Relaxed structures: CaMoSiO5

One point defect at a time was put into CaMoSiO5: O vacancy (site 2 of 3); O vacancy (site 3 of 3); Ca vacancy. The perfect cell has 32 atoms. Its lattice was held, and the atoms relaxed.

CaMoSiO5 (C2/c), spin-polarized, relaxed in PBEsol:
{"group": "C2/c", "cell": {"a": 6.646, "b": 8.747, "c": 7.188, "beta": 113.77}, "sites": [["Ca", "4e", 0, 0.3335, 0.25], ["Mo", "4a", 0, 0, 0], ["O", "4e", 0, 0.0661, 0.25], ["O", "8f", 0.1121, 0.2145, 0.6257], ["O", "8f", 0.1775, 0.435, 0.9126], ["Si", "4e", 0, 0.3185, 0.75]]}

A neutral O vacancy (site 2 of 3) in CaMoSiO5 (C2/c), 32-atom cell, spin-polarized, relaxed in PBEsol:
31
Lattice="6.6463 0 0.0348 -0.3916 -4.3736 -6.5807 -0.3916 4.3736 -6.5807" pbc="T T T"
O 5.13 -0.617 -11.458
O 2.596 -0.721 -10.552
Mo 4.365 0.001 -9.812
O -0.398 0.592 -9.27
O 4.805 -1.857 -8.968
O 1.473 2.508 -9.029
Ca 3.781 2.95 -8.473
Ca 0.425 -1.448 -8.269
Si 3.658 -2.748 -8.174
O 3.64 0.59 -8.169
Si 0.343 1.621 -8.226
O 5.869 2.523 -7.386
O 2.576 -1.853 -7.341
O 4.357 -3.829 -7.153
O 1.045 0.579 -7.166
Mo 6.247 4.363 -6.535
Mo 2.898 0.227 -6.449
O 1.464 3.729 -6.004
O -0.072 -2.459 -5.798
O 4.759 -0.429 -5.835
Ca 2.246 -2.981 -5.088
Si 2.237 2.592 -5.052
Si 5.505 -1.556 -4.902
O 2.149 -0.69 -4.927
Ca 5.467 1.467 -4.65
O 4.398 -2.508 -4.115
O 1.055 1.869 -4.075
O 6.21 -0.624 -3.743
Mo 1.479 0.016 -3.28
O 3.375 0.654 -2.752
O 0.746 0.537 -1.622

A neutral O vacancy (site 3 of 3) in CaMoSiO5 (C2/c), 32-atom cell, spin-polarized, relaxed in PBEsol:
31
Lattice="6.6463 0 0.0348 -0.3916 -4.3736 -6.5807 -0.3916 4.3736 -6.5807" pbc="T T T"
Mo -0.717 0.003 -13.117
O 5.154 -0.634 -11.501
Mo 4.207 -0.12 -9.957
O -0.488 0.522 -9.255
O 1.381 2.472 -9.098
O 4.688 -1.883 -9.026
O 3.461 0.507 -8.326
Si 0.282 1.562 -8.267
Si 3.644 -2.816 -8.156
Ca 0.228 -1.458 -8.171
Ca 3.633 2.877 -8.124
O 5.881 2.513 -7.376
O 2.53 -1.903 -7.339
O 4.436 -3.794 -7.106
O 0.981 0.593 -7.122
Mo 2.91 0.029 -6.59
O 4.805 -0.601 -6.045
O -0.011 -2.485 -5.751
O 3.363 1.891 -5.81
O 1.584 3.871 -5.828
Ca 5.737 1.43 -5.151
Ca 2.202 -2.81 -4.969
Si 5.498 -1.587 -4.92
O 2.222 -0.513 -4.916
Si 2.481 2.912 -4.774
O 4.4 -2.538 -4.138
O 1.306 1.966 -3.984
O 6.225 -0.523 -3.906
Mo 1.476 0.037 -3.271
O 3.327 0.475 -2.577
O 0.753 0.572 -1.62

A neutral Ca vacancy in CaMoSiO5 (C2/c), 32-atom cell, spin-polarized, relaxed in PBEsol:
31
Lattice="6.6463 0 0.0348 -0.3916 -4.3736 -6.5807 -0.3916 4.3736 -6.5807" pbc="T T T"
O 5.153 -0.616 -11.499
O 2.611 -0.54 -10.548
Mo 4.449 -0.033 -9.838
O -0.469 0.663 -9.302
O 4.629 -1.899 -9.184
O 1.406 2.509 -9.082
Si 3.656 -2.782 -8.203
O 3.656 0.474 -8.205
Si 0.334 1.586 -8.221
Ca 3.657 2.866 -8.204
O 5.906 2.509 -7.328
O 4.439 -3.83 -7.208
O 2.683 -1.9 -7.222
O 1.135 0.666 -7.138
Mo -0.374 -4.312 -6.594
Mo 2.867 -0.031 -6.569
O 1.481 3.837 -5.998
O 4.705 -0.543 -5.863
O 3.304 1.875 -5.832
O -0.09 -2.559 -5.641
Si 2.228 2.796 -4.971
Ca 2.155 -2.894 -4.894
Si 5.48 -1.578 -4.858
O 2.164 -0.614 -4.908
Ca 5.556 1.478 -4.942
O 1.153 1.815 -4.22
O 4.405 -2.5 -3.996
O 6.227 -0.535 -3.832
Mo 1.434 0.062 -3.269
O 3.266 0.543 -2.617
O 0.725 0.558 -1.641
